Relaxed structures: Cd4MnSe2Te3

In Cd4MnSe2Te3, every Cd atom was replaced by Mg, Hg or Pb. Each began in the structure of Cd4MnSe2Te3, and the atoms and the lattice relaxed within its symmetry.

Cd4MnSe2Te3 (Imm2), spin-polarized, not the ground state, relaxed in r2SCAN:
{"group": "Imm2", "cell": {"a": 4.5, "b": 4.501, "c": 31.521}, "sites": [["Cd", "2a", 0, 0, 0.1991], ["Cd", "2a", 0, 0, 0.407], ["Cd", "2a", 0, 0, 0.5915], ["Cd", "2a", 0, 0, 0.9992], ["Mn", "2a", 0, 0, 0.8032], ["Se", "2b", 0, 0.5, 0.5452], ["Se", "2b", 0, 0.5, 0.9532], ["Te", "2b", 0, 0.5, 0.1453], ["Te", "2b", 0, 0.5, 0.3527], ["Te", "2b", 0, 0.5, 0.7536]]}

Cd4MnSe2Te3 (Imm2), spin-polarized, not the ground state, relaxed in HISS:
{"group": "Imm2", "cell": {"a": 4.489, "b": 4.49, "c": 31.513}, "sites": [["Cd", "2b", 0, 0.5, 0.1982], ["Cd", "2b", 0, 0.5, 0.4077], ["Cd", "2b", 0, 0.5, 0.5914], ["Cd", "2b", 0, 0.5, 0.9995], ["Mn", "2b", 0, 0.5, 0.8031], ["Se", "2a", 0, 0, 0.5453], ["Se", "2a", 0, 0, 0.9538], ["Te", "2a", 0, 0, 0.1448], ["Te", "2a", 0, 0, 0.3541], ["Te", "2a", 0, 0, 0.752]]}

Mg4MnSe2Te3 (Imm2), spin-polarized, not the ground state, relaxed in PBEsol:
{"group": "Imm2", "cell": {"a": 4.403, "b": 4.404, "c": 30.638}, "sites": [["Mg", "2a", 0, 0, 0.1983], ["Mg", "2a", 0, 0, 0.4093], ["Mg", "2a", 0, 0, 0.5891], ["Mg", "2a", 0, 0, 0.9992], ["Mn", "2a", 0, 0, 0.804], ["Se", "2b", 0, 0.5, 0.544], ["Se", "2b", 0, 0.5, 0.9545], ["Te", "2b", 0, 0.5, 0.1437], ["Te", "2b", 0, 0.5, 0.3543], ["Te", "2b", 0, 0.5, 0.7536]]}

Mg4MnSe2Te3 (Imm2), spin-polarized, not the ground state, relaxed in HISS:
{"group": "Imm2", "cell": {"a": 4.428, "b": 4.428, "c": 30.893}, "sites": [["Mg", "2a", 0, 0, 0.1964], ["Mg", "2a", 0, 0, 0.4111], ["Mg", "2a", 0, 0, 0.5886], ["Mg", "2a", 0, 0, 0.9999], ["Mn", "2a", 0, 0, 0.804], ["Se", "2b", 0, 0.5, 0.544], ["Se", "2b", 0, 0.5, 0.9557], ["Te", "2b", 0, 0.5, 0.1425], ["Te", "2b", 0, 0.5, 0.3572], ["Te", "2b", 0, 0.5, 0.7506]]}

Hg4MnSe2Te3 (Imm2), spin-polarized, not the ground state, relaxed in PBEsol:
{"group": "Imm2", "cell": {"a": 4.469, "b": 4.469, "c": 31.244}, "sites": [["Hg", "2a", 0, 0, 0.2007], ["Hg", "2a", 0, 0, 0.4047], ["Hg", "2a", 0, 0, 0.5929], ["Hg", "2a", 0, 0, 0.9988], ["Mn", "2a", 0, 0, 0.8029], ["Se", "2b", 0, 0.5, 0.5457], ["Se", "2b", 0, 0.5, 0.9517], ["Te", "2b", 0, 0.5, 0.147], ["Te", "2b", 0, 0.5, 0.3498], ["Te", "2b", 0, 0.5, 0.7558]]}

Hg4MnSe2Te3 (Imm2), spin-polarized, not the ground state, relaxed in HSE06:
{"group": "Imm2", "cell": {"a": 4.522, "b": 4.524, "c": 31.655}, "sites": [["Hg", "2a", 0, 0, 0.199], ["Hg", "2a", 0, 0, 0.4062], ["Hg", "2a", 0, 0, 0.5926], ["Hg", "2a", 0, 0, 0.9993], ["Mn", "2a", 0, 0, 0.8028], ["Se", "2b", 0, 0.5, 0.5457], ["Se", "2b", 0, 0.5, 0.9529], ["Te", "2b", 0, 0.5, 0.1458], ["Te", "2b", 0, 0.5, 0.3526], ["Te", "2b", 0, 0.5, 0.753]]}

Hg4MnSe2Te3 (Imm2), spin-polarized, not the ground state, relaxed in HISS:
{"group": "Imm2", "cell": {"a": 4.498, "b": 4.499, "c": 31.475}, "sites": [["Hg", "2b", 0, 0.5, 0.1984], ["Hg", "2b", 0, 0.5, 0.4068], ["Hg", "2b", 0, 0.5, 0.5924], ["Hg", "2b", 0, 0.5, 0.9995], ["Mn", "2b", 0, 0.5, 0.8029], ["Se", "2a", 0, 0, 0.5457], ["Se", "2a", 0, 0, 0.9534], ["Te", "2a", 0, 0, 0.1453], ["Te", "2a", 0, 0, 0.3536], ["Te", "2a", 0, 0, 0.7521]]}

Mg4MnSe2Te3 (Imm2), held on the lattice of Cd4MnSe2Te3, spin-polarized, relaxed in r2SCAN:
{"group": "Imm2", "cell": {"a": 4.501, "b": 4.502, "c": 31.507}, "sites": [["Mg", "2a", 0, 0, 0.1973], ["Mg", "2a", 0, 0, 0.4101], ["Mg", "2a", 0, 0, 0.5891], ["Mg", "2a", 0, 0, 0.9996], ["Mn", "2a", 0, 0, 0.8039], ["Se", "2b", 0, 0.5, 0.5441], ["Se", "2b", 0, 0.5, 0.9551], ["Te", "2b", 0, 0.5, 0.1431], ["Te", "2b", 0, 0.5, 0.3559], ["Te", "2b", 0, 0.5, 0.7518]]}

Mg4MnSe2Te3 (Imm2), held on the lattice of Cd4MnSe2Te3, spin-polarized, relaxed in PBEsol:
{"group": "Imm2", "cell": {"a": 4.449, "b": 4.45, "c": 31.144}, "sites": [["Mg", "2a", 0, 0, 0.1984], ["Mg", "2a", 0, 0, 0.409], ["Mg", "2a", 0, 0, 0.5895], ["Mg", "2a", 0, 0, 0.9992], ["Mn", "2a", 0, 0, 0.8039], ["Se", "2b", 0, 0.5, 0.5441], ["Se", "2b", 0, 0.5, 0.9543], ["Te", "2b", 0, 0.5, 0.1439], ["Te", "2b", 0, 0.5, 0.3541], ["Te", "2b", 0, 0.5, 0.7536]]}

Mg4MnSe2Te3 (Imm2), held on the lattice of Cd4MnSe2Te3, spin-polarized, relaxed in HSE06:
{"group": "Imm2", "cell": {"a": 4.509, "b": 4.51, "c": 31.651}, "sites": [["Mg", "2a", 0, 0, 0.1968], ["Mg", "2a", 0, 0, 0.4103], ["Mg", "2a", 0, 0, 0.5892], ["Mg", "2a", 0, 0, 0.9998], ["Mn", "2a", 0, 0, 0.8038], ["Se", "2b", 0, 0.5, 0.5443], ["Se", "2b", 0, 0.5, 0.9553], ["Te", "2b", 0, 0.5, 0.143], ["Te", "2b", 0, 0.5, 0.3565], ["Te", "2b", 0, 0.5, 0.751]]}

Mg4MnSe2Te3 (Imm2), held on the lattice of Cd4MnSe2Te3, spin-polarized, relaxed in HISS:
{"group": "Imm2", "cell": {"a": 4.49, "b": 4.491, "c": 31.499}, "sites": [["Mg", "2b", 0, 0.5, 0.1966], ["Mg", "2b", 0, 0.5, 0.4107], ["Mg", "2b", 0, 0.5, 0.589], ["Mg", "2b", 0, 0.5, 0.9998], ["Mn", "2b", 0, 0.5, 0.8039], ["Se", "2a", 0, 0, 0.5441], ["Se", "2a", 0, 0, 0.9555], ["Te", "2a", 0, 0, 0.1427], ["Te", "2a", 0, 0, 0.3569], ["Te", "2a", 0, 0, 0.7507]]}
